Relaxed structures: NiI2

Sheets with different numbers of (0001) layers were taken from layered NiI2, stacked as in the bulk. Each sheet stands free in vacuum, and its atoms and in-plane lattice relaxed.

NiI2 (R-3m), spin-polarized, not the ground state, relaxed in PBE+D3(BJ) (VASP):
{"group": "R-3m", "cell": {"a": 3.902, "c": 19.363}, "sites": [["I", "6c", 0, 0, 0.2554], ["Ni", "3a", 0, 0, 0]]}

A sheet of NiI2 (R-3m), 1 layer, spin-polarized, not the ground state, relaxed in PBE+D3(BJ) (VASP):
3
Lattice="3.9041 0 0 -1.9521 3.3811 0 0 0 16.0168" pbc="T T F"
I 0 2.254 6.492
Ni 0 0 8.008
I 1.952 1.127 9.525

A sheet of NiI2 (R-3m), 2 layers, spin-polarized, not the ground state, relaxed in PBE+D3(BJ) (VASP):
6
Lattice="3.9024 0 0 -1.9512 3.3796 0 0 0 22.4695" pbc="T T F"
I 0 2.253 6.473
Ni 0 0 7.991
I 1.951 1.127 9.5
I 0 0 12.969
Ni 1.951 1.127 14.479
I 0 2.253 15.996

A sheet of NiI2 (R-3m), 3 layers, spin-polarized, not the ground state, relaxed in PBE+D3(BJ) (VASP):
9
Lattice="3.9025 0 0 -1.9512 3.3796 0 0 0 28.9222" pbc="T T F"
I 0 2.253 6.475
Ni 0 0 7.993
I 1.951 1.127 9.501
I 0 0 12.953
Ni 1.951 1.127 14.461
I 0 2.253 15.97
I 1.951 1.127 19.422
Ni 0 2.253 20.93
I 0 0 22.448

A sheet of NiI2 (R-3m), 4 layers, spin-polarized, not the ground state, relaxed in PBE+D3(BJ) (VASP):
12
Lattice="3.9019 0 0 -1.9509 3.3791 0 0 0 35.3749" pbc="T T F"
I 0 2.253 6.456
Ni 0 0 7.974
I 1.951 1.126 9.482
I 0 0 12.943
Ni 1.951 1.126 14.453
I 0 2.253 15.962
I 1.951 1.126 19.413
Ni 0 2.253 20.922
I 0 0 22.431
I 0 2.253 25.892
Ni 0 0 27.401
I 1.951 1.126 28.919
